Monoclinic Cu2SiSe3 from first principles

Cu2SiSe3 was modelled from Cu2SiSe3 (Imm2) by rearranging the Si and Cu atoms into a pattern of space group Cm.

VASP relaxed the cell in r2SCAN, with PBE PAW potentials (Si, Cu, Se), a 500 eV cutoff, Gaussian smearing of 0.1 eV. A copy was also relaxed with PBEsol (GPAW) and the machine-learned potential PET-OMAD-S.

Computing times, on virtual CPUs of a shared Intel Xeon server
Method | k-points | One run
r2SCAN (VASP) | 5×5×5 | not given
PBEsol (GPAW) | 5×5×5 | 2.6 min on 4 CPUs
v2-sregTM (VASP) | 5×5×5 | not given
rSCAN (VASP) | 5×5×5 | not given
HSE06 (VASP) | 6×6×6 | not given
PET-OMAD-S | n/a | under 1 s on 1 CPU
One run is the wall time to compute the 12-atom cell from scratch, at fixed geometry with those k-points, plus any analysis of its bands, orbitals and charges, which differs between methods. HSE06 (VASP) takes its exact exchange from every second k-point along each axis.

Optical values are for the mean permittivity over polarisations, from direct transitions, broadened by 0.1 eV or more, and lack excitons, local fields and phonons. They have a k-mesh of their own (8×8×8), which can leave them a few per cent off. Free electrons have Gaussian fillings of 0.2 eV here, and an assumed damping of 0.1 eV. In tests on known metals, the reflectance of orange or red light was typically 5 points off, but up to 30 in coloured ones such as copper and gold. In tests on known crystals, the index and extinction at 193 nm were typically 0.1 off, and at times 0.6.

The crystal is monoclinic, Cm (No. 8), with a = 6.796 Å, b = 11.729 Å, c = 6.698 Å, β = 109.7°. Its sites are Cu 2a (0.013, 0, 0.024), 2a (0.490, 0, 0.494), 4b (0.497, 0.1660, 0.023); Si 4b (0.486, 0.3342, 0.482); Se 2a (0.373, 0, 0.125), 2a (0.881, 0, 0.634), 4b (0.368, 0.3354, 0.127), 4b (0.366, 0.1742, 0.635).

Property | r2SCAN | PBEsol | PET-OMAD-S
Formation energy (eV/atom) | −0.256 | −0.187 | −0.188
Volume per atom (Å³) | 20.95 | 20.68 | 20.51
Reflectance at 589 nm (%) | 30.5 | 34.1 | n/a
Refractive index at 589 nm | 3.18 | 3.34 | n/a
Extinction coefficient at 193 nm | 1.99 | 2.10 | n/a
Bulk modulus (GPa) | n/a | n/a | 68

It has no band gap in r2SCAN, and the states at the Fermi level are mainly Cu d and Se p.

A sample of this composition has been made, with a cell that fits Cc (Chen et al., 1999).

At 0 K, PET-OMAD-S finds no imaginary vibration at the zone centre. In r2SCAN another ordering, of space group Cc, lies 103 meV/atom lower.